Relaxed structures: KCr5Se8

One point defect at a time was put into KCr5Se8: Cr vacancy (site 2 of 3); Cr vacancy (site 3 of 3); Se vacancy (site 3 of 4). The perfect cell has 28 atoms. Its lattice was held, and the atoms relaxed.

A neutral Cr vacancy (site 2 of 3) in KCr5Se8 (C2/m), 28-atom cell, spin-polarized, relaxed in r2SCAN:
27
Lattice="0 7.3547 0 2.3897 0 -8.7823 -9.4825 -1.8387 0.0306" pbc="T T T"
Se -0.829 5.518 -8.75
K -7.067 5.515 -8.734
Se -0.77 1.844 -8.626
Cr -1.85 -0.048 -7.352
Cr -1.828 3.732 -7.339
Se -6.348 0.061 -5.87
Se -6.347 3.617 -5.853
Se -2.99 1.832 -5.8
Se -2.984 5.525 -5.824
Se 0.121 -0.01 -5.686
Se 0.12 3.684 -5.663
Cr -5.281 1.83 -4.594
Cr -8.234 -0.05 -4.314
Cr -8.23 3.721 -4.302
Cr -1.923 -0.011 -4.201
Cr -1.931 3.692 -4.204
Se -4.15 0.065 -2.986
Se -7.204 1.832 -2.97
Se -4.156 3.615 -2.992
Se -0.885 1.854 -2.887
Se -0.896 5.503 -2.872
Se -7.444 5.516 -2.768
Cr -5.189 5.514 -1.609
Cr -5.07 1.842 -1.411
Se -6.167 -0.016 -0.114
K -9.337 1.838 -0.06
Se -6.161 3.693 -0.103

A neutral Cr vacancy (site 2 of 3) in KCr5Se8 (C2/m), 28-atom cell, spin-polarized, relaxed in PBEsol (doubtful: it relaxed to a cell whose proportions differ from the given one's by over 8%):
27
Lattice="0.0002 7.2575 0.0003 2.3088 -0.0003 -8.5684 -9.3242 -1.8146 -0.0145" pbc="T T T"
K -6.912 1.816 -8.569
K 2.287 -0.001 -8.534
Se -0.804 1.825 -8.43
Cr -1.854 -0.049 -7.185
Cr -1.832 3.686 -7.155
Se -6.195 -0.004 -5.751
Se -2.983 1.807 -5.681
Se -6.189 3.626 -5.724
Se -2.976 5.456 -5.692
Se 0.121 -0.015 -5.591
Se 0.111 3.636 -5.544
Cr -5.243 1.793 -4.513
Cr -8.084 -0.055 -4.288
Cr -8.076 3.672 -4.271
Cr -1.906 -0.007 -4.125
Cr -1.927 3.647 -4.134
Se -4.091 0.057 -2.936
Se -7.14 1.805 -2.906
Se -4.103 3.578 -2.942
Se -0.892 1.834 -2.843
Se -0.905 5.432 -2.823
Se -7.358 5.441 -2.725
Cr -5.127 5.438 -1.614
Cr -4.982 1.82 -1.423
Se -6.067 -0.014 -0.142
Se -6.059 3.644 -0.125
Se -3.181 5.442 -0.005

A neutral Cr vacancy (site 3 of 3) in KCr5Se8 (C2/m), 28-atom cell, spin-polarized, relaxed in r2SCAN:
27
Lattice="0 7.3547 0 2.3897 0 -8.7823 -9.4825 -1.8387 0.0306" pbc="T T T"
Se -0.872 1.838 -8.688
K 2.135 3.664 -8.653
Se -0.806 5.524 -8.553
Cr -1.924 -0.025 -7.381
Cr -1.914 3.714 -7.385
Se -6.243 -0.027 -5.898
Se -6.255 3.699 -5.891
Se -2.936 1.839 -5.809
Se -2.983 5.517 -5.755
Se 0.091 -0.004 -5.741
Se 0.106 3.684 -5.724
Cr -5.176 1.838 -4.599
Cr 1.198 1.808 -4.401
Cr -5.246 5.516 -4.448
Cr 1.177 5.55 -4.397
Cr -1.883 0.017 -4.179
Cr -1.874 3.659 -4.181
Se -7.199 1.841 -3.065
Se -4.147 3.642 -3.051
Se -4.149 0.035 -3.044
Se -7.238 5.518 -3.003
Se -0.866 5.516 -2.852
Se -0.835 1.838 -2.845
Cr -5.212 1.839 -1.442
K -9.06 5.501 -0.07
Se -6.244 0.124 -0.031
Se -6.24 3.557 -0.028

A neutral Cr vacancy (site 3 of 3) in KCr5Se8 (C2/m), 28-atom cell, spin-polarized, relaxed in PBEsol (doubtful: it relaxed to a cell whose proportions differ from the given one's by over 8%):
27
Lattice="0.0002 7.2575 0.0003 2.3088 -0.0003 -8.5684 -9.3242 -1.8146 -0.0145" pbc="T T T"
K -7.022 1.819 -8.526
Se -0.907 1.812 -8.519
Se -0.742 5.444 -8.371
Cr -1.917 -0.063 -7.259
Cr -1.895 3.69 -7.246
Se -6.147 -0.017 -5.789
Se -6.158 3.643 -5.787
Se 0.095 0.007 -5.651
Se -2.915 1.81 -5.705
Se 0.108 3.622 -5.606
Se -2.967 5.442 -5.634
Cr -5.114 1.814 -4.491
Cr -5.221 5.441 -4.357
Cr -8.169 -0.055 -4.289
Cr 1.136 5.498 -4.282
Cr -1.868 0.025 -4.111
Cr -1.862 3.602 -4.115
Se -4.101 0.032 -2.991
Se -7.131 1.821 -2.992
Se -4.101 3.603 -2.989
Se -7.156 5.44 -2.89
Se -0.87 1.814 -2.771
Se -0.899 5.444 -2.798
Cr -5.191 1.822 -1.395
Se -6.131 0.043 -0.073
Se -6.123 3.586 -0.058
K -9.127 5.426 -0.043

A neutral Se vacancy (site 3 of 4) in KCr5Se8 (C2/m), 28-atom cell, spin-polarized, relaxed in r2SCAN:
27
Lattice="0 7.3547 0 2.3897 0 -8.7823 -9.4825 -1.8387 0.0306" pbc="T T T"
Se -0.864 1.839 -8.673
Cr -1.968 0.116 -7.238
Cr -1.976 3.557 -7.238
Se -6.278 0.011 -5.928
Se -6.297 3.668 -5.915
Se 0.09 -0.02 -5.754
Se 0.082 3.698 -5.763
Se -2.956 5.515 -5.787
Se -2.969 1.839 -5.608
Cr -5.276 1.838 -4.57
Cr -5.249 5.516 -4.605
Cr 1.166 1.843 -4.437
Cr 1.156 5.512 -4.396
Cr -1.87 -0.018 -4.135
Cr -1.871 3.697 -4.135
Se -7.254 5.524 -3.086
Se -4.155 -0.022 -2.982
Se -7.24 1.832 -3.035
Se -4.157 3.7 -2.983
Se -0.82 1.839 -2.845
Se -0.828 5.517 -2.768
Cr -5.282 5.516 -1.493
Cr -5.209 1.837 -1.44
Se -6.207 -0.014 -0.083
Se -6.216 3.689 -0.087
K -9.187 1.813 -0.033
K -9.196 5.544 -0.031

A neutral Se vacancy (site 3 of 4) in KCr5Se8 (C2/m), 28-atom cell, spin-polarized, relaxed in PBEsol (doubtful: it relaxed to a cell whose proportions differ from the given one's by over 8%):
27
Lattice="0.0002 7.2575 0.0003 2.3088 -0.0003 -8.5684 -9.3242 -1.8146 -0.0145" pbc="T T T"
Se -0.875 1.814 -8.494
Cr -1.954 0.098 -7.082
Cr -1.967 3.526 -7.084
Se -6.17 0.01 -5.824
Se -6.193 3.618 -5.812
Se 0.104 -0.019 -5.667
Se 0.096 3.65 -5.687
Se -2.928 5.44 -5.685
Se -2.939 1.813 -5.518
Cr -5.206 1.813 -4.478
Cr -5.178 5.441 -4.514
Cr 1.14 1.823 -4.329
Cr 1.123 5.435 -4.291
Cr -1.841 -0.019 -4.061
Cr -1.842 3.652 -4.063
Se -7.16 1.807 -2.955
Se -7.165 5.452 -3.004
Se -4.089 -0.026 -2.929
Se -4.091 3.655 -2.93
Se -0.831 1.817 -2.782
Se -0.832 5.443 -2.706
Cr -5.212 5.444 -1.477
Cr -5.138 1.81 -1.437
Se -6.123 -0.015 -0.088
Se -6.134 3.642 -0.097
K -9.119 1.79 -0.048
K -9.114 5.468 -0.046
